Crystal record: Be10ZnCdO12 (P1)

Be10ZnCdO12 was modelled from Be5ZnO6 (Cm; itself made from BeO by substitution) by replacing 50% of the Zn by Cd in an ordered pattern.

The geometry is from PBE (Quantum ESPRESSO, 45 Ry cutoff). Single-point runs followed with the hybrid HSE06@PBE (GPAW).

Computing times, on virtual CPUs of a shared server
Method | k-points | One run
PBE (Quantum ESPRESSO) | 5×5×3 | 3.1 min on 8 CPUs
r2SCAN+rVV10 (VASP) | 5×5×3 | not given
HSE06@PBE (GPAW) | 3×3×2 | not given
One run is the wall time to compute the 24-atom cell from scratch, at fixed geometry with those k-points, plus any analysis of its bands, orbitals and charges, which differs between methods.

The crystal is triclinic (P1). Its primitive cell in POSCAR format:
Be10ZnCdO12
1.0
-0.4981 2.7492 -4.608
-0.5341 2.7422 4.6078
7.6862 0.0224 -0.014
Be O Cd Zn
10 12 1 1
Direct
0.0169 0.5334 0.096
0.5148 0.0314 0.0967
0.398 0.3881 0.5752
0.8987 0.8892 0.5741
0.3583 0.8693 0.4561
0.8688 0.3616 0.4618
0.7227 0.7161 0.872
0.2199 0.2144 0.8735
0.1979 0.6931 0.7775
0.6959 0.1908 0.7781
0.3238 0.7885 0.2254
0.8403 0.2712 0.223
0.8474 0.7014 0.0612
0.3298 0.1843 0.0627
0.2101 0.5744 0.558
0.704 0.0686 0.5579
0.1836 0.0539 0.475
0.7008 0.5464 0.4966
0.537 0.9037 0.8828
0.0367 0.405 0.8819
0.0119 0.8812 0.773
0.5065 0.3752 0.7756
0.5561 0.5664 0.241
0.0551 0.0573 0.2249

Property | Method and value
Band gap (eV) | PBE gives 3.26, HSE06@PBE gives 5.03
Formation energy (eV/atom) | PBE gives −2.358
Volume per atom (Å³) | PBE gives 8.11

In PBE the gap is direct in this ordered cell; the valence edge is mainly O p.

At 0 K, the machine-learned potential MACE-MPA-0 finds no imaginary vibration at the zone centre. Its PBE energy of mixing from Be5ZnO6 and Be5CdO6 in the Cm structure is +7 meV/atom.